Relaxed structures: Sc5PdNi4

Films of Sc5PdNi4 with (110) faces were cut to different thicknesses. Each has the bulk's composition, and bare surfaces. The in-plane lattice was held at the bulk's, and all atoms relaxed.

The (110) surface of Sc5PdNi4 (P4/mmm), 4.5 Å film, relaxed in r2SCAN:
20
Lattice="15.9352 0 0 0 4.4878 0 0 0 15.2256" pbc="T T F"
Sc 0 2.244 6.441
Sc 6.3 2.244 6.417
Sc 9.636 2.244 6.417
Sc 3.164 2.244 6.452
Sc 12.771 2.244 6.452
Pd 7.968 0 6.665
Ni 1.573 0 6.875
Ni 4.781 0 6.872
Ni 11.154 0 6.872
Ni 14.362 0 6.875
Ni 1.573 2.244 8.351
Ni 4.781 2.244 8.353
Ni 11.154 2.244 8.353
Ni 14.362 2.244 8.351
Pd 7.968 2.244 8.561
Sc 0 0 8.784
Sc 3.164 0 8.774
Sc 6.3 0 8.809
Sc 9.636 0 8.809
Sc 12.771 0 8.774

The (110) surface of Sc5PdNi4 (P4/mmm), 4.5 Å film, relaxed in PBEsol:
20
Lattice="15.8144 0 0 0 4.4513 0 0 0 15.2256" pbc="T T F"
Sc 0 2.226 6.444
Sc 6.258 2.226 6.417
Sc 9.556 2.226 6.417
Sc 3.142 2.226 6.455
Sc 12.672 2.226 6.455
Pd 7.907 0 6.679
Ni 1.563 0 6.88
Ni 4.748 0 6.879
Ni 11.067 0 6.879
Ni 14.251 0 6.88
Ni 1.563 2.226 8.346
Ni 4.748 2.226 8.347
Ni 11.067 2.226 8.347
Ni 14.251 2.226 8.346
Pd 7.907 2.226 8.547
Sc 0 0 8.781
Sc 3.142 0 8.771
Sc 6.258 0 8.809
Sc 9.556 0 8.809
Sc 12.672 0 8.771

The (110) surface of Sc5PdNi4 (P4/mmm), 6.7 Å film, relaxed in r2SCAN:
30
Lattice="15.9352 0 0 0 4.4878 0 0 0 17.4512" pbc="T T F"
Sc 6.254 2.244 6.425
Sc 9.682 2.244 6.425
Sc 0 2.244 6.493
Sc 3.146 2.244 6.491
Sc 12.789 2.244 6.491
Pd 7.968 0 6.604
Ni 1.565 0 6.745
Ni 4.739 0 6.736
Ni 11.196 0 6.736
Ni 14.37 0 6.745
Sc 0 0 8.726
Sc 3.149 0 8.726
Sc 6.276 0 8.726
Sc 9.659 0 8.726
Sc 12.787 0 8.726
Ni 1.571 2.244 8.726
Ni 4.751 2.244 8.726
Pd 7.968 2.244 8.726
Ni 11.184 2.244 8.726
Ni 14.364 2.244 8.726
Ni 1.565 0 10.706
Ni 4.739 0 10.715
Ni 11.196 0 10.715
Ni 14.37 0 10.706
Pd 7.968 0 10.847
Sc 0 2.244 10.958
Sc 3.146 2.244 10.96
Sc 6.254 2.244 11.026
Sc 9.682 2.244 11.026
Sc 12.789 2.244 10.96

The (110) surface of Sc5PdNi4 (P4/mmm), 6.7 Å film, relaxed in PBEsol:
30
Lattice="15.8144 0 0 0 4.4513 0 0 0 17.4512" pbc="T T F"
Sc 6.217 2.226 6.442
Sc 9.598 2.226 6.442
Sc 0 2.226 6.511
Sc 3.123 2.226 6.513
Sc 12.692 2.226 6.513
Pd 7.907 0 6.623
Ni 4.702 0 6.745
Ni 11.112 0 6.745
Ni 1.556 0 6.755
Ni 14.258 0 6.755
Sc 0 0 8.726
Sc 3.126 0 8.726
Sc 6.23 0 8.726
Sc 9.584 0 8.726
Sc 12.689 0 8.726
Ni 1.56 2.226 8.726
Ni 4.719 2.226 8.726
Pd 7.907 2.226 8.726
Ni 11.095 2.226 8.726
Ni 14.255 2.226 8.726
Ni 1.556 0 10.696
Ni 4.702 0 10.706
Ni 11.112 0 10.706
Ni 14.258 0 10.696
Pd 7.907 0 10.828
Sc 0 2.226 10.94
Sc 3.123 2.226 10.939
Sc 12.692 2.226 10.939
Sc 6.217 2.226 11.009
Sc 9.598 2.226 11.009

The (110) surface of Sc5PdNi4 (P4/mmm), 8.9 Å film, relaxed in r2SCAN:
40
Lattice="15.9352 0 0 0 4.4878 0 0 0 19.6769" pbc="T T F"
Sc 6.283 2.244 6.379
Sc 9.652 2.244 6.379
Sc 0 2.244 6.493
Sc 3.155 2.244 6.48
Sc 12.78 2.244 6.48
Pd 7.968 0 6.617
Ni 1.571 0 6.809
Ni 4.73 0 6.771
Ni 11.205 0 6.771
Ni 14.364 0 6.809
Ni 1.581 2.244 8.613
Ni 4.759 2.244 8.576
Ni 11.176 2.244 8.576
Ni 14.354 2.244 8.613
Sc 6.278 0 8.728
Sc 9.657 0 8.728
Pd 7.968 2.244 8.656
Sc 0 0 8.773
Sc 3.16 0 8.767
Sc 12.775 0 8.767
Sc 0 2.244 10.903
Sc 3.16 2.244 10.91
Sc 6.278 2.244 10.949
Sc 9.657 2.244 10.949
Sc 12.775 2.244 10.91
Pd 7.968 0 11.021
Ni 1.581 0 11.064
Ni 4.759 0 11.1
Ni 11.176 0 11.1
Ni 14.354 0 11.064
Ni 1.571 2.244 12.868
Ni 4.73 2.244 12.906
Ni 11.205 2.244 12.906
Ni 14.364 2.244 12.868
Pd 7.968 2.244 13.06
Sc 0 0 13.184
Sc 3.155 0 13.196
Sc 12.78 0 13.196
Sc 6.283 0 13.298
Sc 9.652 0 13.298

The (110) surface of Sc5PdNi4 (P4/mmm), 8.9 Å film, relaxed in PBEsol:
40
Lattice="15.8144 0 0 0 4.4513 0 0 0 19.6769" pbc="T T F"
Sc 6.243 2.226 6.398
Sc 9.571 2.226 6.398
Sc 0 2.226 6.507
Sc 3.129 2.226 6.495
Sc 12.685 2.226 6.495
Pd 7.907 0 6.648
Ni 1.559 0 6.827
Ni 4.695 0 6.79
Ni 11.12 0 6.79
Ni 14.255 0 6.827
Ni 1.569 2.226 8.597
Ni 4.724 2.226 8.556
Ni 11.09 2.226 8.556
Ni 14.246 2.226 8.597
Sc 6.227 0 8.743
Sc 9.587 0 8.743
Pd 7.907 2.226 8.661
Sc 0 0 8.785
Sc 3.135 0 8.778
Sc 12.68 0 8.778
Sc 0 2.226 10.892
Sc 3.135 2.226 10.899
Sc 6.227 2.226 10.934
Sc 9.587 2.226 10.934
Sc 12.68 2.226 10.899
Pd 7.907 0 11.016
Ni 1.569 0 11.079
Ni 4.724 0 11.121
Ni 11.09 0 11.121
Ni 14.246 0 11.079
Ni 1.559 2.226 12.85
Ni 14.255 2.226 12.85
Ni 4.695 2.226 12.887
Ni 11.12 2.226 12.887
Pd 7.907 2.226 13.029
Sc 0 0 13.169
Sc 3.129 0 13.182
Sc 12.685 0 13.182
Sc 6.243 0 13.279
Sc 9.571 0 13.279
